Crystal record: YAg4Al (F-43m)

This crystal was modelled from YAg4In (F-43m) by replacing In by Al.

Structure relaxed by r2SCAN in our DFT code. Relaxed separately: PBEsol (our DFT code), the machine-learned potential SevenNet-l3i5 and SCAN+rVV10 (VASP).

Computing times, on virtual CPUs of a shared AMD EPYC server
Method | k-points | One run
r2SCAN (our DFT code) | 9×9×9 | 48 s on 1 CPU
r2SCAN (VASP) | 9×9×9 | not given
PBEsol (our DFT code) | 9×9×9 | 31 s on 1 CPU
revTPSS (VASP) | 9×9×9 | not given
SCAN+rVV10 (VASP) | 9×9×9 | not given
HSE06 (VASP) | 8×8×8 | not given
SevenNet-l3i5 | n/a | under 1 s on 1 CPU
One run is the wall time to compute the 6-atom cell from scratch, at fixed geometry with those k-points, plus any analysis of its bands, orbitals and charges, which differs between methods. HSE06 (VASP) takes its exact exchange from every second k-point along each axis.

SCAN+rVV10 is the meta-GGA SCAN with nonlocal correlation for dispersion forces. The density of states is a broadened average over interpolated bands, and can be 20% or more from the value at the Fermi level itself. A review of the runs doubts the density of states, as the average over energy may be far from the value at the Fermi level itself, and can even change the other way.

data_YAg4Al
_symmetry_space_group_name_H-M 'F-43m'
_symmetry_Int_Tables_number 216
_cell_length_a 7.747
_cell_length_b 7.747
_cell_length_c 7.747
_cell_angle_alpha 90
_cell_angle_beta 90
_cell_angle_gamma 90
loop_
_atom_site_label
_atom_site_fract_x
_atom_site_fract_y
_atom_site_fract_z
Y1 0 0 0
Ag1 0.1248 0.1248 0.6248
Al1 0.25 0.25 0.25

At 0 K, PBEsol finds an imaginary vibration in a supercell of 48 atoms, which may only come from too few k-points.

Formation energy (eV/atom): r2SCAN gives −0.162, PBEsol gives −0.193, SevenNet-l3i5 gives −0.155, SCAN+rVV10 gives −0.200
Volume per atom (Å³): r2SCAN gives 19.38, PBEsol gives 18.86, SevenNet-l3i5 gives 20.37, SCAN+rVV10 gives 18.88
Bulk modulus (GPa): PBEsol gives 103, SevenNet-l3i5 gives 77
Density of states at E_F (states/eV per atom): r2SCAN gives 0.19, PBEsol gives 0.17, SCAN+rVV10 gives 0.15
Shear modulus (GPa): PBEsol gives 41, SevenNet-l3i5 gives 21
Debye temperature from elasticity (K): PBEsol gives 284, SevenNet-l3i5 gives 207
Highest phonon at Γ (cm⁻¹): PBEsol gives 270, SevenNet-l3i5 gives 235

It has no band gap in r2SCAN. It has none in HSE06 either.